Relaxed structures: IrO2

The amount of Al in IrO2 was varied, by putting it in place of one Ir atom in cells of 24 and 12 atoms. In each cell the atoms and the lattice relaxed.

IrO2 (Pa-3), relaxed in LDA (VASP):
{"group": "Pa-3", "cell": {"a": 4.849}, "sites": [["Ir", "4a", 0, 0, 0], ["O", "8c", 0.1502, 0.6502, 0.8498]]}

Al substituting for Ir in IrO2 (Pa-3), 12.5% Al, relaxed in r2SCAN (our DFT code):
{"group": "R-3", "cell": {"a": 6.856, "c": 16.821}, "sites": [["Al", "3b", 0, 0, 0.5], ["Ir", "3a", 0, 0, 0], ["Ir", "9d", 0, 0.5, 0.5], ["Ir", "9e", 0, 0.5, 0], ["O", "6c", 0, 0, 0.1751], ["O", "6c", 0, 0, 0.3252], ["O", "18f", 0.0331, 0.7722, 0.4428], ["O", "18f", 0.0352, 0.7674, 0.9414]]}

Al substituting for Ir in IrO2 (Pa-3), 12.5% Al, relaxed in PBEsol (our DFT code):
{"group": "R-3", "cell": {"a": 6.837, "c": 16.768}, "sites": [["Al", "3b", 0, 0, 0.5], ["Ir", "3a", 0, 0, 0], ["Ir", "9d", 0, 0.5, 0.5], ["Ir", "9e", 0, 0.5, 0], ["O", "6c", 0, 0, 0.1753], ["O", "6c", 0, 0, 0.3254], ["O", "18f", 0.0326, 0.2616, 0.4426], ["O", "18f", 0.0345, 0.2675, 0.9414]]}

Al substituting for Ir in IrO2 (Pa-3), 25% Al, relaxed in r2SCAN (our DFT code) (doubtful):
{"group": "R-3", "cell": {"a": 6.813, "c": 8.357}, "sites": [["Al", "3b", 0, 0, 0.5], ["Ir", "9d", 0, 0.5, 0.5], ["O", "6c", 0, 0, 0.1485], ["O", "18f", 0.0347, 0.2614, 0.6148]]}

Al substituting for Ir in IrO2 (Pa-3), 25% Al, relaxed in PBEsol (our DFT code):
{"group": "R-3", "cell": {"a": 6.798, "c": 8.339}, "sites": [["Al", "3b", 0, 0, 0.5], ["Ir", "9d", 0, 0.5, 0.5], ["O", "6c", 0, 0, 0.149], ["O", "18f", 0.0345, 0.2623, 0.6151]]}

Al substituting for Ir in IrO2 (Pa-3), 25% Al, relaxed in LDA (VASP):
{"group": "R-3", "cell": {"a": 6.769, "c": 8.311}, "sites": [["Al", "3b", 0, 0, 0.5], ["Ir", "9d", 0, 0.5, 0.5], ["O", "6c", 0, 0, 0.1477], ["O", "18f", 0.0338, 0.2608, 0.6148]]}
